Relaxed structures: CaS

Hydrostatic pressure was applied to CaS. The atoms and the lattice relaxed at each pressure.

CaS (Fm-3m), at 1 GPa, relaxed in LDA (VASP):
{"group": "Fm-3m", "cell": {"a": 5.546}, "sites": [["Ca", "4a", 0, 0, 0], ["S", "4b", 0, 0, 0.5]]}

CaS (Fm-3m), at 1 GPa, relaxed in PBE+D3(BJ) (CP2K):
{"group": "Fm-3m", "cell": {"a": 5.607}, "sites": [["Ca", "4a", 0, 0, 0], ["S", "4b", 0, 0, 0.5]]}

CaS (Fm-3m), at 2 GPa, relaxed in LDA (VASP):
{"group": "Fm-3m", "cell": {"a": 5.521}, "sites": [["Ca", "4a", 0, 0, 0], ["S", "4b", 0, 0, 0.5]]}

CaS (Fm-3m), at 2 GPa, relaxed in PBE+D3(BJ) (CP2K):
{"group": "Fm-3m", "cell": {"a": 5.58}, "sites": [["Ca", "4a", 0, 0, 0], ["S", "4b", 0, 0, 0.5]]}

CaS (Fm-3m), at 4 GPa, relaxed in PBEsol (Quantum ESPRESSO):
{"group": "Fm-3m", "cell": {"a": 5.525}, "sites": [["Ca", "4a", 0, 0, 0], ["S", "4b", 0, 0, 0.5]]}

CaS (Fm-3m), at 4 GPa, relaxed in LDA (VASP):
{"group": "Fm-3m", "cell": {"a": 5.475}, "sites": [["Ca", "4a", 0, 0, 0], ["S", "4b", 0, 0, 0.5]]}

CaS (Fm-3m), at 4 GPa, relaxed in r2SCAN (GPAW):
{"group": "Fm-3m", "cell": {"a": 5.595}, "sites": [["Ca", "4a", 0, 0, 0], ["S", "4b", 0, 0, 0.5]]}

CaS (Fm-3m), at 4 GPa, relaxed in PBE+D3(BJ) (CP2K):
{"group": "Fm-3m", "cell": {"a": 5.529}, "sites": [["Ca", "4a", 0, 0, 0], ["S", "4b", 0, 0, 0.5]]}
